LiHg2Si2 (P4/mbm)

LiHg2Si2 was derived from LiRh2Si2 (P4/mbm) by replacing Rh by Hg.

Our DFT code relaxed the cell in r2SCAN, with our DFT code's soft PAW datasets, plane waves to 500 eV, Gaussian smearing of 0.1 eV. A copy was also relaxed with PBE (our DFT code), the machine-learned potential MACE-MPA-0 and PW91 (Quantum ESPRESSO).

Computing times, on virtual CPUs of a shared Intel Xeon (Granite Rapids) server
Method | k-points | One run
r2SCAN (our DFT code) | 5×5×12 | 1.9 min on 1 CPU
r2SCAN (VASP) | 5×5×12 | not given
PBE (our DFT code) | 5×5×12 | 97 s on 1 CPU
PW91 (Quantum ESPRESSO) | 5×5×12 | not given
rSCAN (VASP) | 5×5×12 | not given
MACE-MPA-0 | n/a | under 1 s on 1 CPU
One run is the wall time to compute the 10-atom cell from scratch, at fixed geometry with those k-points, plus any analysis of its bands, orbitals and charges, which differs between methods.

The cell's proportions changed by 45% as it relaxed. A machine-learned potential finds that this structure, once disturbed, distorts and gains at least 102 meV per atom. The density of states is a broadened average over interpolated bands, and can be 20% or more from the value at the Fermi level itself.

{"space_group": "P4/mbm (No. 127)", "abc_angstrom": [7.014, 7.014, 3.98], "angles": [90, 90, 90], "sites": [["Li", "2a", 0, 0, 0], ["Si", "4g", 0.1167, 0.3833, 0], ["Hg", "4h", 0.302, 0.198, 0.5]]}

Property | r2SCAN | PBE | MACE-MPA-0 | PW91
Formation energy (eV/atom) | 0.267 | 0.211 | 0.230 | 0.207
Volume per atom (Å³) | 19.58 | 19.94 | 19.90 | 20.03
Density of states at E_F (states/eV per atom) | 0.36 | 0.40 | n/a | 0.40

It has no band gap in r2SCAN.

At 0 K, PBE finds it unstable, with imaginary vibration at the zone centre (down to 74i cm⁻¹). In r2SCAN it is unstable against its elements.